Relaxed structures: Cd5Cu

Hydrostatic pressure was applied to Cd5Cu. The atoms and the lattice relaxed at each pressure.

Cd5Cu (Cmmm), at 2 GPa, relaxed in r2SCAN (VASP):
{"group": "Cmmm", "cell": {"a": 4.252, "b": 12.58, "c": 4.275}, "sites": [["Cd", "2c", 0, 0.5, 0.5], ["Cd", "4i", 0, 0.34, 0], ["Cd", "4j", 0, 0.1597, 0.5], ["Cu", "2a", 0, 0, 0]]}

Cd5Cu (Cmmm), at 2 GPa, relaxed in PBEsol (VASP):
{"group": "Cmmm", "cell": {"a": 4.207, "b": 12.482, "c": 4.226}, "sites": [["Cd", "2c", 0, 0.5, 0.5], ["Cd", "4i", 0, 0.3396, 0], ["Cd", "4j", 0, 0.16, 0.5], ["Cu", "2a", 0, 0, 0]]}

Cd5Cu (Cmmm), at 4 GPa, relaxed in r2SCAN (VASP):
{"group": "Cmmm", "cell": {"a": 4.216, "b": 12.498, "c": 4.234}, "sites": [["Cd", "2c", 0, 0.5, 0.5], ["Cd", "4i", 0, 0.3396, 0], ["Cd", "4j", 0, 0.16, 0.5], ["Cu", "2a", 0, 0, 0]]}

Cd5Cu (Cmmm), at 4 GPa, relaxed in PBEsol (VASP):
{"group": "Cmmm", "cell": {"a": 4.172, "b": 12.41, "c": 4.189}, "sites": [["Cd", "2c", 0, 0.5, 0.5], ["Cd", "4i", 0, 0.3393, 0], ["Cd", "4j", 0, 0.1603, 0.5], ["Cu", "2a", 0, 0, 0]]}

Cd5Cu (Cmmm), at 8 GPa, relaxed in r2SCAN (VASP):
{"group": "Cmmm", "cell": {"a": 4.154, "b": 12.369, "c": 4.165}, "sites": [["Cd", "2c", 0, 0.5, 0.5], ["Cd", "4i", 0, 0.3391, 0], ["Cd", "4j", 0, 0.1604, 0.5], ["Cu", "2a", 0, 0, 0]]}

Cd5Cu (Cmmm), at 8 GPa, relaxed in PBEsol (VASP):
{"group": "Cmmm", "cell": {"a": 4.117, "b": 12.272, "c": 4.127}, "sites": [["Cd", "2c", 0, 0.5, 0.5], ["Cd", "4i", 0, 0.3388, 0], ["Cd", "4j", 0, 0.1606, 0.5], ["Cu", "2a", 0, 0, 0]]}
